Monoclinic Rb2CsKAg4Te4 from first principles

This crystal was derived from RbKAg2Te2 (P-3m1) by replacing 50% of the K by Cs in an ordered pattern.

How was it computed?
The geometry is from HSE06 (our DFT code, 420 eV cutoff) under symmetry constraints. Values from r2SCAN (our DFT code) and the machine-learned potential PET-OMAD-S follow a separate relaxation.

Computing times, on virtual CPUs of a shared AMD EPYC server
Method | k-points | One run
HSE06 (our DFT code) | 3×3×3 | 1.7 min on 2 CPUs
r2SCAN (our DFT code) | 5×5×5 | 2.2 min on 2 CPUs
rSCAN (VASP) | 5×5×5 | not given
DD-RSH-CAM (our DFT code) | 3×3×3 | 2.1 min on 2 CPUs
PET-OMAD-S | n/a | under 1 s on 1 CPU
One run is the wall time to compute the 12-atom cell from scratch, at fixed geometry with those k-points, plus any analysis of its bands, orbitals and charges, which differs between methods. One run of DD-RSH-CAM (our DFT code) leaves out the run for its permittivity. Semilocal runs correct the energies, forces and stresses of HSE06 (our DFT code) for a coarse k-mesh, and a single run's time leaves them out.

Spin-orbit coupling is left out of the properties listed below, though the crystal holds Te. The HSE06 k-mesh is coarse, which can put its gap about 0.05 eV off.

Where are the atoms?
The crystal is monoclinic (C2/m). Its primitive cell in fractional coordinates:
a, b, c = 4.828, 8.372, 11.614 Å; α, β, γ = 111.35°, 102°, 90°
Cs 0.75 0.75 0.5
K 0.25 0.25 0.5
Rb 0.0002 0.9995 0.0004
Rb 0.4998 0.5005 0.9996
Ag 0.8763 0.2087 0.7527
Ag 0.3759 0.7075 0.7518
Ag 0.1241 0.7925 0.2482
Ag 0.6237 0.2913 0.2473
Te 0.6263 0.9629 0.2526
Te 0.1216 0.4546 0.2433
Te 0.3784 0.0454 0.7567
Te 0.8737 0.5371 0.7474

What does the calculation predict?
Method | Band gap (eV) | Formation energy (eV/atom) | Volume per atom (Å³) | Bulk modulus (GPa)
HSE06 | 1.29 | −0.772 | 35.52 | n/a
r2SCAN | 0.91 | −0.769 | 34.91 | n/a
PET-OMAD-S | n/a | −0.592 | 33.70 | 25

In HSE06 the gap is direct in this ordered cell. vdW-DF3-opt1 typically makes a semiconductor's gap 1.2 eV too narrow. VdW-DF3-opt1 in the program Quantum ESPRESSO disagrees on the band gap, giving 0.34 eV. AM05 in the program VASP disagrees on the band gap, giving 0.44 eV.

What is known of its stability?
At 0 K, HSE06 finds no imaginary vibration at the zone centre. Its HSE06 energy of mixing from RbKAg2Te2 and RbCsAg2Te2 in the P-3m1 structure is +7 meV/atom.